Relaxed structures: Ba2TiSnO6

In Ba2TiSnO6, every Ti atom was replaced by Zr, Nb, Ru or Pb. Each began in the structure of Ba2TiSnO6, and the atoms and the lattice relaxed within its symmetry.

Ba2RuSnO6 (P4/mmm), relaxed in PBEsol (VASP):
{"group": "P4/mmm", "cell": {"a": 4.025, "c": 8.262}, "sites": [["Ba", "2h", 0.5, 0.5, 0.2575], ["O", "2e", 0, 0.5, 0.5], ["O", "2f", 0, 0.5, 0], ["O", "2g", 0, 0, 0.2545], ["Ru", "1b", 0, 0, 0.5], ["Sn", "1a", 0, 0, 0]]}

Ba2ZrSnO6 (P4/mmm), held on the lattice of Ba2TiSnO6, relaxed in PBEsol (VASP):
{"group": "P4/mmm", "cell": {"a": 4.067, "c": 8.098}, "sites": [["Ba", "2h", 0.5, 0.5, 0.2475], ["O", "2e", 0, 0.5, 0.5], ["O", "2f", 0, 0.5, 0], ["O", "2g", 0, 0, 0.2477], ["Sn", "1a", 0, 0, 0], ["Zr", "1b", 0, 0, 0.5]]}
